Relaxed structures: ZrTiSi4

One point defect at a time was put into ZrTiSi4: Si vacancy (site 2 of 4); Si vacancy (site 3 of 4); Ti vacancy. The perfect cell has 30 atoms. Its lattice was held, and the atoms relaxed.

A neutral Si vacancy (site 2 of 4) in ZrTiSi4 (Amm2), 30-atom cell, relaxed in r2SCAN:
29
Lattice="-3.6123 7.2086 0 -7.2246 -3.6043 0 -3.6123 -1.8021 7.1337" pbc="T T T"
Si -7.218 -1.873 0.892
Si -3.594 -1.784 0.857
Si -7.243 1.784 0.857
Si -3.619 1.873 0.892
Ti -8.969 -0.047 1.459
Ti -5.418 0 1.457
Ti -1.868 0.047 1.459
Ti -8.965 3.641 1.453
Ti -5.484 3.568 1.453
Si -10.843 0.033 3.398
Si -9.049 1.807 3.427
Si -10.831 3.571 3.398
Si -5.4 5.402 3.427
Si -9.031 -1.802 3.458
Si -5.411 -1.81 3.459
Si -7.22 -0.005 3.455
Si -3.617 0.005 3.455
Si -5.426 1.81 3.459
Si -7.225 3.604 3.459
Zr -10.86 -1.783 5.622
Zr -7.202 -1.822 5.622
Zr -3.606 -1.786 5.612
Zr -10.837 1.802 5.635
Zr -7.231 1.786 5.612
Si -9.039 -3.591 6.465
Si -9.022 -0.013 6.465
Si -5.418 0 6.479
Si -12.789 0.001 6.694
Si -8.885 3.604 6.694

A neutral Si vacancy (site 3 of 4) in ZrTiSi4 (Amm2), 30-atom cell, relaxed in r2SCAN:
29
Lattice="-3.6123 7.2086 0 -7.2246 -3.6043 0 -3.6123 -1.8021 7.1337" pbc="T T T"
Si -7.225 -1.802 0.914
Si -3.624 1.806 0.874
Si -7.213 5.403 0.874
Si -7.227 1.806 0.967
Si -3.61 5.402 0.967
Ti -9.023 -0.048 1.465
Ti -5.408 -0.009 1.463
Ti -1.817 0.009 1.463
Ti -5.418 3.604 1.459
Ti -9.038 3.652 1.465
Si -10.802 0.02 3.439
Si -7.244 0.036 3.445
Si -3.612 0 3.447
Si -10.818 3.569 3.445
Si -7.26 3.584 3.439
Si -8.998 -1.81 3.467
Si -5.451 -1.794 3.467
Si -5.407 1.84 3.461
Si -5.43 5.368 3.461
Zr -10.842 -1.803 5.628
Zr -7.225 -1.802 5.629
Zr -10.878 1.803 5.642
Zr -7.183 1.802 5.642
Zr -7.219 5.407 5.628
Si -9.045 0.031 6.449
Si -9.016 3.573 6.449
Si -9.037 -3.596 6.48
Si -12.643 0 6.526
Si -5.412 -0.009 6.48

A neutral Si vacancy (site 3 of 4) in ZrTiSi4 (Amm2), 30-atom cell, relaxed in PBEsol:
29
Lattice="-3.6054 7.1847 0 -7.2108 -3.5924 0 -3.6054 -1.7962 7.008" pbc="T T T"
Si -7.211 -1.796 0.921
Si -3.616 1.8 0.885
Si -7.2 5.385 0.885
Si -7.216 1.801 0.973
Si -3.6 5.384 0.973
Ti -9.007 -0.042 1.421
Ti -5.398 -0.007 1.424
Ti -1.813 0.007 1.424
Ti -9.021 3.635 1.421
Ti -5.408 3.592 1.42
Si -8.978 -1.81 3.411
Si -5.443 -1.782 3.411
Si -10.761 0.036 3.385
Si -3.605 0 3.392
Si -7.246 0.054 3.39
Si -5.393 1.839 3.409
Si -10.781 3.539 3.39
Si -7.266 3.556 3.385
Si -5.424 5.346 3.409
Zr -10.819 -1.796 5.542
Zr -7.211 -1.796 5.543
Zr -7.208 5.388 5.542
Zr -10.851 1.797 5.558
Zr -7.176 1.795 5.558
Si -9.02 -3.585 6.333
Si -9.026 0.029 6.301
Si -5.402 -0.008 6.333
Si -9.001 3.563 6.301
Si -12.619 0 6.372
